MoAg (Amm2)

The starting structure is that of Mo (Im-3m), with 1/2 of the Mo replaced by Ag in one ordered arrangement.

r2SCAN: meta-GGA DFT (our DFT code), gave the structure
PBEsol: plane-wave DFT (our DFT code), relaxed for itself

Computing times, on virtual CPUs of a shared AMD EPYC server
Method | k-points | One run
r2SCAN (our DFT code) | 10×7×7 | 97 s on 1 CPU
PBEsol (our DFT code) | 10×7×7 | 76 s on 1 CPU
r2SCAN-L (VASP) | 10×7×7 | not given
LAK (VASP) | 10×7×7 | not given
HSE06 (our DFT code) | 8×6×6 | 3.7 min on 8 CPUs
One run is the wall time to compute the 8-atom cell from scratch, at fixed geometry with those k-points, plus any analysis of its bands, orbitals and charges, which differs between methods.

The resistivity is only the part that phonons cause in a perfect, ordered crystal, by the Boltzmann equation with harmonic phonons and no thermal expansion. In tests, half of 74 compounds measured 1.1 to 2 times r2SCAN's value, or 1.2 to 2.1 times PBEsol's, in part from their defects. A quarter measured more, carbides often several times as much, and a few about a third less than was computed. With a mean free path under about 3 nm a real metal's resistivity begins to saturate. That is left out, and may be why PBEsol puts titanium's and vanadium's about 25% high. Vanadium's is 60% high in r2SCAN, which makes its coupling too strong. The mean over directions is the inverse of the mean conductivity, and is near a polycrystal's value.

The crystal is orthorhombic, Amm2 (No. 38), with a = 4.101 Å, b = 7.842 Å, c = 8.279 Å. Its sites are Mo 2a (0, 0, 0.491), 4e (1/2, 0.204, 0.490), 2b (1/2, 0, 0.259); Ag 4d (0, 0.255, 0.243), 2a (0, 0, 0.006), 2b (1/2, 0, 0.777).

Method | Formation energy (eV/atom) | Volume per atom (Å³) | Resistivity from phonons at 300 K (mean over directions), in μΩ cm | Bulk modulus (GPa)
r2SCAN | 0.517 | 16.64 | 66.1 | n/a
PBEsol | 0.458 | 16.12 | 60.8 | 156

It has no band gap in r2SCAN, and the states at the Fermi level are mainly Mo d. It has none in HSE06 either. The force field EAM has no result, as it relaxes the crystal to another structure.

At 0 K, r2SCAN finds no imaginary vibration in a supercell of 96 atoms. In r2SCAN it is unstable against its elements.